Computed properties of TiNi5As (P4/mmm)

The starting structure is a calculated one from the Alexandria database (agm002358477).

Method
Structure relaxed by r2SCAN in the program VASP. Also run on that structure: the hybrid HSE06 (VASP). Relaxed separately: the machine-learned potential PET-OMat-S.

Computing times, on virtual CPUs of a shared Intel Xeon server
Method | k-points | One run
r2SCAN (VASP) | 10×10×6 | not given
r2SCAN (GPAW) | 10×10×6 | 7.4 min on 8 CPUs
HSE06 (VASP) | 8×8×6 | not given
PET-OMat-S | n/a | under 1 s on 1 CPU
PBEsol+DMFT (w2dynamics) | 12×12×6 | not given
One run is the wall time to compute the 7-atom cell from scratch, at fixed geometry with those k-points, plus any analysis of its bands, orbitals and charges, which differs between methods. HSE06 (VASP) takes its exact exchange from every second k-point along each axis. DMFT's k-points and times are for primitive cells, which can have fewer atoms, and one run covers its bands and all the iterations of its loop.

The properties listed below are for a state with no moment on Ni. HSE06 tends to make a metal's bands too wide and its moments too large, so a GGA is often nearer to measurement. The density of states is a broadened average over interpolated bands, and can be 20% or more from the value at the Fermi level itself.

Structure
The crystal is tetragonal (P4/mmm). Its primitive cell in extended XYZ format, in Å:
7
Lattice="3.6222 0 0 0 3.6222 0 0 0 6.5365" pbc="T T T"
Ti 0 0 0
Ni 1.811 1.811 0
Ni 0 1.811 1.773
Ni 0 1.811 4.764
Ni 1.811 0 1.773
Ni 1.811 0 4.764
As 1.811 1.811 3.268

Properties
Method | Formation energy (eV/atom) | Volume per atom (Å³) | Bulk modulus (GPa) | Density of states at E_F (states/eV per atom)
r2SCAN | −0.346 | 12.25 | n/a | 0.44
HSE06 | n/a | n/a | n/a | 0.26
PET-OMat-S | −0.359 | 12.47 | 171 | n/a

It has no band gap in r2SCAN, and the states at the Fermi level are mainly Ni d. It has none in HSE06 either. Dynamical mean-field theory (PBEsol+DMFT in w2dynamics; U = 8.5 eV and J = 0.93 eV on Ni d; U = 3.7 eV and J = 0.57 eV on Ti d; a static U of 2 eV on As p) describes the paramagnet at 600 K. Such results depend on U and J, and some true Mott insulators stay metals. The paramagnet is a Fermi liquid. It has a mass enhancement of 1.3 and no large unscreened d moment.

Stability
At 0 K, PET-OMat-S finds no imaginary vibration in a supercell of 56 atoms.